Relaxed structures: Cu2P2O7

Biaxial strain was applied to Cu2P2O7 in the (100) plane. Positive strain is tensile. The atoms and the rest of the lattice relaxed, so that the only stress is the imposed one.

Cu2P2O7 (C2/m), -1% biaxial strain in the (100) plane, spin-polarized, not the ground state, relaxed in PBEsol (VASP):
{"group": "C2/m", "cell": {"a": 6.99, "b": 8.044, "c": 4.541, "beta": 109.66}, "sites": [["Cu", "4h", 0, 0.3123, 0.5], ["O", "2a", 0, 0, 0], ["O", "4i", 0.1211, 0.5, 0.7789], ["O", "8j", 0.2026, 0.1573, 0.7247], ["P", "4i", 0.1986, 0, 0.9075]]}

Cu2P2O7 (C2/m), -0.5% biaxial strain in the (100) plane, spin-polarized, not the ground state, relaxed in PBEsol (VASP):
{"group": "C2/m", "cell": {"a": 6.98, "b": 8.085, "c": 4.564, "beta": 110.01}, "sites": [["Cu", "4h", 0, 0.3124, 0.5], ["O", "2a", 0, 0, 0], ["O", "4i", 0.1201, 0.5, 0.7788], ["O", "8j", 0.202, 0.1568, 0.7256], ["P", "4i", 0.1984, 0, 0.9074]]}

Cu2P2O7 (C2/m), +0.5% biaxial strain in the (100) plane, spin-polarized, not the ground state, relaxed in PBEsol (VASP):
{"group": "C2/m", "cell": {"a": 6.963, "b": 8.166, "c": 4.61, "beta": 110.74}, "sites": [["Cu", "4h", 0, 0.3126, 0.5], ["O", "2a", 0, 0, 0], ["O", "4i", 0.1183, 0.5, 0.7785], ["O", "8j", 0.2008, 0.1556, 0.7276], ["P", "4i", 0.198, 0, 0.9073]]}

Cu2P2O7 (C2/m), +1% biaxial strain in the (100) plane, spin-polarized, not the ground state, relaxed in PBEsol (VASP):
{"group": "C2/m", "cell": {"a": 6.957, "b": 8.207, "c": 4.633, "beta": 111.12}, "sites": [["Cu", "4h", 0, 0.3127, 0.5], ["O", "2a", 0, 0, 0], ["O", "4i", 0.1174, 0.5, 0.7782], ["O", "8j", 0.2001, 0.1551, 0.7287], ["P", "4i", 0.1977, 0, 0.9074]]}

Cu2P2O7 (C2/m), +1% biaxial strain in the (100) plane, other dimensions held, spin-polarized, not the ground state, relaxed in PBEsol (VASP):
{"group": "C2/m", "cell": {"a": 6.979, "b": 8.207, "c": 4.633, "beta": 110.55}, "sites": [["Cu", "4h", 0, 0.3123, 0.5], ["O", "2a", 0, 0, 0], ["O", "4i", 0.119, 0.5, 0.7788], ["O", "8j", 0.2001, 0.1552, 0.7288], ["P", "4i", 0.1979, 0, 0.9081]]}
